Relaxed structures: Ir10CoNi

In Ir10CoNi, every Ir atom was replaced by Cu, Pd, Ag or Au. Each began in the structure of Ir10CoNi, and the atoms and the lattice relaxed within its symmetry.

Cu10CoNi (I4/mmm), spin-polarized, relaxed in PBEsol:
{"group": "I4/mmm", "cell": {"a": 3.542, "c": 21.361}, "sites": [["Co", "2a", 0, 0, 0], ["Cu", "4d", 0, 0.5, 0.25], ["Cu", "4e", 0, 0, 0.1662], ["Cu", "4e", 0, 0, 0.3341], ["Cu", "8g", 0, 0.5, 0.0819], ["Ni", "2b", 0, 0, 0.5]]}

Pd10CoNi (I4/mmm), spin-polarized, relaxed in PBEsol:
{"group": "I4/mmm", "cell": {"a": 3.828, "c": 22.848}, "sites": [["Co", "2a", 0, 0, 0], ["Ni", "2b", 0, 0, 0.5], ["Pd", "4d", 0, 0.5, 0.25], ["Pd", "4e", 0, 0, 0.163], ["Pd", "4e", 0, 0, 0.3373], ["Pd", "8g", 0, 0.5, 0.0753]]}

Ag10CoNi (I4/mmm), spin-polarized, relaxed in PBEsol:
{"group": "I4/mmm", "cell": {"a": 4.011, "c": 23.331}, "sites": [["Ag", "4d", 0, 0.5, 0.25], ["Ag", "4e", 0, 0, 0.1622], ["Ag", "4e", 0, 0, 0.3381], ["Ag", "8g", 0, 0.5, 0.0741], ["Co", "2a", 0, 0, 0], ["Ni", "2b", 0, 0, 0.5]]}

Au10CoNi (I4/mmm), spin-polarized, not the ground state, relaxed in PBEsol:
{"group": "I4/mmm", "cell": {"a": 4.043, "c": 23.42}, "sites": [["Au", "4d", 0, 0.5, 0.25], ["Au", "4e", 0, 0, 0.1616], ["Au", "4e", 0, 0, 0.3389], ["Au", "8g", 0, 0.5, 0.0723], ["Co", "2a", 0, 0, 0], ["Ni", "2b", 0, 0, 0.5]]}

Cu10CoNi (I4/mmm), held on the lattice of Ir10CoNi, spin-polarized, relaxed in r2SCAN:
{"group": "I4/mmm", "cell": {"a": 3.832, "c": 22.395}, "sites": [["Co", "2a", 0, 0, 0], ["Cu", "4d", 0, 0.5, 0.25], ["Cu", "4e", 0, 0, 0.1673], ["Cu", "4e", 0, 0, 0.3338], ["Cu", "8g", 0, 0.5, 0.0826], ["Ni", "2b", 0, 0, 0.5]]}

Cu10CoNi (I4/mmm), held on the lattice of Ir10CoNi, spin-polarized, relaxed in PBEsol:
{"group": "I4/mmm", "cell": {"a": 3.808, "c": 22.312}, "sites": [["Co", "2a", 0, 0, 0], ["Cu", "4d", 0, 0.5, 0.25], ["Cu", "4e", 0, 0, 0.1656], ["Cu", "4e", 0, 0, 0.3348], ["Cu", "8g", 0, 0.5, 0.0803], ["Ni", "2b", 0, 0, 0.5]]}
